Relaxed structures: In2Ga2SSe3

One point defect at a time was put into In2Ga2SSe3: Se vacancy (site 2 of 3); In vacancy (site 2 of 2); Li interstitial. The perfect cell has 32 atoms. Its lattice was held, and the atoms relaxed.

A neutral Se vacancy (site 2 of 3) in In2Ga2SSe3 (P3m1), 32-atom cell, relaxed in PBE+D3(BJ) (GPAW):
31
Lattice="7.7041 0 0 -3.852 6.6719 0 0 0 16.2403" pbc="T T T"
Se -1.901 3.357 1.724
Se 1.905 3.357 1.725
Se 3.854 0.099 1.807
Ga 1.591 1.041 2.785
Ga 6.12 1.04 2.784
Ga 0.002 4.547 2.857
Ga 3.854 4.14 3.002
Ga 1.907 1.125 5.28
Ga 5.8 1.126 5.279
Ga 0.002 4.49 5.309
Ga 3.854 4.497 5.455
S 3.854 0.043 6.257
S -1.905 3.36 6.301
S 1.908 3.36 6.301
S 0.001 0.01 6.361
Se 1.934 1.11 9.398
Se 5.767 1.11 9.398
Se 3.851 4.436 9.405
Se -0.001 4.45 9.405
In 7.703 0 10.759
In 1.922 3.329 10.785
In 5.78 3.329 10.785
In -0.001 6.671 10.793
In 3.851 6.671 13.528
In 3.851 0.006 13.569
In 1.925 3.326 13.56
In 5.776 3.327 13.56
Se 1.908 1.1 14.948
Se 5.793 1.1 14.948
Se -0.001 4.445 14.934
Se 3.851 4.458 14.933

A neutral In vacancy (site 2 of 2) in In2Ga2SSe3 (P3m1), 32-atom cell, spin-polarized, relaxed in PBE+D3(BJ) (GPAW):
{"group": "P3m1", "cell": {"a": 7.704, "c": 16.24}, "sites": [["Ga", "1b", "1/3", "2/3", 0.1805], ["Ga", "1b", "1/3", "2/3", 0.3327], ["Ga", "3d", 0.3309, 0.1654, 0.181], ["Ga", "3d", 0.3311, 0.1656, 0.3329], ["In", "1a", 0, 0, 0.7519], ["In", "3d", 0.0201, 0.5101, 0.8369], ["In", "3d", 0.0203, 0.5101, 0.665], ["S", "1a", 0, 0, 0.3953], ["S", "3d", 0.5007, 0.0013, 0.3926], ["Se", "1a", 0, 0, 0.108], ["Se", "1b", "1/3", "2/3", 0.5668], ["Se", "1b", "1/3", "2/3", 0.9354], ["Se", "3d", 0.283, 0.1415, 0.6184], ["Se", "3d", 0.2842, 0.1421, 0.8849], ["Se", "3d", 0.5008, 0.0016, 0.1106]]}

A neutral Li interstitial in In2Ga2SSe3 (P3m1), 32-atom cell, relaxed in PBE+D3(BJ) (GPAW):
{"group": "P3m1", "cell": {"a": 7.704, "c": 16.24}, "sites": [["Ga", "1c", "2/3", "1/3", 0.1808], ["Ga", "1c", "2/3", "1/3", 0.3331], ["Ga", "3d", 0.1682, 0.3364, 0.3346], ["Ga", "3d", 0.17, 0.3401, 0.1834], ["In", "1b", "1/3", "2/3", 0.6566], ["In", "1b", "1/3", "2/3", 0.8282], ["In", "3d", 0.3349, 0.1674, 0.6598], ["In", "3d", 0.3381, 0.169, 0.8304], ["Li", "1a", 0, 0, 0.0099], ["S", "1b", "1/3", "2/3", 0.3949], ["S", "3d", 0.3341, 0.1671, 0.3919], ["Se", "1b", "1/3", "2/3", 0.1078], ["Se", "1c", "2/3", "1/3", 0.5744], ["Se", "1c", "2/3", "1/3", 0.9191], ["Se", "3d", 0.1651, 0.3303, 0.5745], ["Se", "3d", 0.1666, 0.3333, 0.9171], ["Se", "3d", 0.3282, 0.1641, 0.1111]]}
